Monoclinic Cs3Au2I from first principles

This crystal was derived from Cs3Au2I (Immm) by rearranging the I and Au atoms into a pattern of space group C2/c.

HSE06: hybrid DFT (VASP), gave the structure
r2SCAN: meta-GGA DFT (VASP), relaxed for itself
PET-MAD-S 1.6: machine-learned potential, relaxed for itself

Computing times, on virtual CPUs of a shared Intel Xeon server
Method | k-points | One run
HSE06 (VASP) | 2×2×2 | 5.8 min on 16 CPUs
r2SCAN (VASP) | 4×4×3 | 3.9 min on 6 CPUs
HLE17 (VASP) | 4×4×3 | 5.6 min on 6 CPUs
PET-MAD-S 1.6 | n/a | under 1 s on 1 CPU
One run is the wall time to compute the 12-atom cell from scratch, at fixed geometry with those k-points, plus any analysis of its bands, orbitals and charges, which differs between methods. Semilocal runs correct the energies, forces and stresses of HSE06 (VASP) for a coarse k-mesh, and a single run's time leaves them out.

Spin-orbit coupling is left out of the properties listed below, though the crystal holds I. The formation energy's elemental references include the I2 molecule. The HSE06 k-mesh is coarse, which can put its gap about 0.05 eV off.

Property | Method and value
Band gap (eV) | HSE06 gives 3.39, r2SCAN gives 3.18
Formation energy (eV/atom) | HSE06 gives −0.752, r2SCAN gives −0.833, PET-MAD-S 1.6 gives −0.818
Volume per atom (Å³) | HSE06 gives 54.89, r2SCAN gives 52.04, PET-MAD-S 1.6 gives 50.59
Bulk modulus (GPa) | PET-MAD-S 1.6 gives 9

In HSE06 the gap is direct in this ordered cell; the valence edge is mainly Au s; the conduction edge is mainly Au p and Cs d.

At 0 K, PET-MAD-S 1.6 finds no imaginary vibration at the zone centre.

The crystal is monoclinic (C2/c). Its primitive cell in extended XYZ format, in Å:
12
Lattice="-2.6762 -3.7984 -8.074 2.7019 3.7984 -8.0655 5.3709 -7.5917 0.0085" pbc="T T T"
I 2.696 -7.593 -8.026
I 0.007 -3.797 -5.419
Au 2.7 0.001 -8.07
Au 5.381 -3.795 -5.367
Au 5.39 -3.795 -10.78
Au 0.015 -3.797 -10.73
Cs 8.016 -3.872 -8.115
Cs 2.755 -3.717 -8.123
Cs 2.69 -3.796 -2.686
Cs 0.017 0 -10.76
Cs 0.066 0.079 -5.322
Cs 2.65 -3.874 -13.387